Relaxed structures: ScCdInO4

Films of ScCdInO4 with (11-20) faces were cut to different thicknesses. Each has the bulk's composition, and bare surfaces. Indices refer to the conventional cell of the ordered crystal (R3m). The in-plane lattice was held at the bulk's, and all atoms relaxed.

ScCdInO4 (R3m), relaxed in LDA:
{"group": "R3m", "cell": {"a": 3.415, "c": 27.453}, "sites": [["Cd", "3a", 0, 0, 0.7759], ["In", "3a", 0, 0, 0.9943], ["O", "3a", 0, 0, 0.1405], ["O", "3a", 0, 0, 0.2919], ["O", "3a", 0, 0, 0.698], ["O", "3a", 0, 0, 0.8839], ["Sc", "3a", 0, 0, 0.2155]]}

The (11-20) surface of ScCdInO4 (R3m), 3.4 Å film, relaxed in LDA:
14
Lattice="9.3609 0 0 -1.2456 5.7817 0 0 0 14.7073" pbc="T T F"
O 0.882 1.38 6.081
Sc 2.817 2.011 6.459
O 4.816 2.12 6.506
O 7.652 4.129 6.629
O 2.045 3.753 6.705
In -0.134 2.869 7.121
Cd 5.645 3.973 7.133
Cd 6.268 1.082 7.575
In -0.757 5.76 7.586
O 2.668 0.862 8.003
O 8.275 1.238 8.078
Sc 2.194 4.902 8.249
O 4.193 5.011 8.201
O 0.259 4.271 8.627

The (11-20) surface of ScCdInO4 (R3m), 5.1 Å film, relaxed in LDA:
21
Lattice="9.3609 0 0 -1.2456 5.7817 0 0 0 16.4146" pbc="T T F"
O 4.873 1.914 6.333
O 0.833 1.372 6.528
Sc 2.871 1.846 6.489
O 2.551 3.687 6.572
Cd 5.489 3.881 6.612
O 7.536 4.397 6.578
In -0.428 2.931 6.722
In 0.129 0.038 8.207
O 3.068 0.882 8.207
Cd 5.834 1.293 8.207
O 7.997 1.646 8.207
O 0.356 4.243 8.207
Sc 2.426 4.711 8.207
O 4.53 4.946 8.207
In -0.428 2.931 9.692
O 2.551 3.687 9.842
Cd 5.489 3.881 9.802
O 7.536 4.397 9.837
O 0.833 1.372 9.887
Sc 2.871 1.846 9.926
O 4.873 1.914 10.082

The (11-20) surface of ScCdInO4 (R3m), 6.8 Å film, relaxed in LDA:
28
Lattice="9.3609 0 0 -1.2456 5.7817 0 0 0 18.122" pbc="T T F"
O 4.784 2.077 6.27
O 0.849 1.235 6.482
Sc 2.828 1.813 6.452
O 2.128 3.589 6.636
O 7.705 4.345 6.563
Cd 5.695 3.888 6.729
In -0.165 2.961 6.93
Cd 5.87 1.268 8.008
In 0.068 0.022 8.074
O 3.214 0.851 8.141
O 4.439 4.892 8.142
Sc 2.353 4.68 8.224
O 7.991 1.698 8.251
O 0.311 4.263 8.528
O 0.933 1.372 9.594
Sc 2.976 1.789 9.898
O 7.368 4.589 9.871
O 5.061 2.001 9.98
In -0.555 2.912 10.048
O 2.591 3.741 9.981
Cd 5.247 4.158 10.114
In 0.458 0.07 11.192
Cd 6.318 0.997 11.393
O 2.75 0.698 11.486
O 8.328 1.454 11.559
O 0.227 4.126 11.64
Sc 2.205 4.704 11.67
O 4.161 4.968 11.852

The (11-20) surface of ScCdInO4 (R3m), 8.5 Å film, relaxed in LDA:
35
Lattice="9.3609 0 0 -1.2456 5.7817 0 0 0 19.8293" pbc="T T F"
O 4.778 2.061 6.296
Sc 2.83 1.79 6.458
O 0.86 1.205 6.56
O 2.116 3.572 6.566
Cd 5.724 3.876 6.646
O 7.72 4.367 6.603
In -0.157 2.96 6.853
Cd 5.896 1.285 8.044
O 4.42 4.921 7.991
In 0.128 0.025 8.22
O 3.136 0.818 8.163
O 8.033 1.705 8.236
Sc 2.361 4.656 8.167
O 0.336 4.209 8.48
O 0.888 1.275 9.915
Sc 2.923 1.745 9.915
O 5.029 2.006 9.915
In 8.72 2.91 9.915
O 2.716 3.718 9.915
Cd 5.238 4.187 9.915
O 7.345 4.655 9.915
O 0.336 4.209 11.349
In 0.128 0.025 11.61
O 8.033 1.705 11.593
O 3.136 0.818 11.666
Sc 2.361 4.656 11.663
Cd 5.896 1.285 11.785
O 4.42 4.921 11.839
In -0.157 2.96 12.976
Cd 5.724 3.876 13.183
O 7.72 4.367 13.226
O 0.86 1.205 13.269
O 2.116 3.572 13.264
Sc 2.83 1.79 13.372
O 4.778 2.061 13.533
